Relaxed structures: Mg2GdNi9

In Mg2GdNi9, every Ni atom was replaced by Co or Pt. Each began in the structure of Mg2GdNi9, and the atoms and the lattice relaxed within its symmetry.

Mg2GdNi9 (R-3m), spin-polarized, relaxed in MS-B86bl (VASP) (doubtful):
{"group": "R-3m", "cell": {"a": 4.827, "c": 23.428}, "sites": [["Gd", "3a", 0, 0, 0], ["Mg", "6c", 0, 0, 0.1438], ["Ni", "3b", 0, 0, 0.5], ["Ni", "6c", 0, 0, 0.3336], ["Ni", "18h", 0.0023, 0.5011, 0.9157]]}

Mg2GdPt9 (R-3m), spin-polarized, relaxed in OFR2 (VASP):
{"group": "R-3m", "cell": {"a": 5.266, "c": 26.069}, "sites": [["Gd", "3a", 0, 0, 0], ["Mg", "6c", 0, 0, 0.1447], ["Pt", "3b", 0, 0, 0.5], ["Pt", "6c", 0, 0, 0.3334], ["Pt", "18h", 0.0047, 0.5023, 0.9138]]}

Mg2GdPt9 (R-3m), spin-polarized, relaxed in MS-B86bl (VASP):
{"group": "R-3m", "cell": {"a": 5.265, "c": 25.989}, "sites": [["Gd", "3a", 0, 0, 0], ["Mg", "6c", 0, 0, 0.1449], ["Pt", "3b", 0, 0, 0.5], ["Pt", "6c", 0, 0, 0.3335], ["Pt", "18h", 0.0045, 0.5023, 0.9141]]}

Mg2GdPt9 (R-3m), held on the lattice of Mg2GdNi9, spin-polarized, relaxed in PBEsol (VASP):
{"group": "R-3m", "cell": {"a": 4.788, "c": 23.353}, "sites": [["Gd", "3a", 0, 0, 0], ["Mg", "6c", 0, 0, 0.1436], ["Pt", "3b", 0, 0, 0.5], ["Pt", "6c", 0, 0, 0.3342], ["Pt", "18h", 0.0069, 0.5034, 0.9127]]}

Mg2GdPt9 (R-3m), held on the lattice of Mg2GdNi9, spin-polarized, relaxed in MS-B86bl (VASP):
{"group": "R-3m", "cell": {"a": 4.827, "c": 23.429}, "sites": [["Gd", "3a", 0, 0, 0], ["Mg", "6c", 0, 0, 0.1437], ["Pt", "3b", 0, 0, 0.5], ["Pt", "6c", 0, 0, 0.3342], ["Pt", "18h", 0.0068, 0.5034, 0.9129]]}
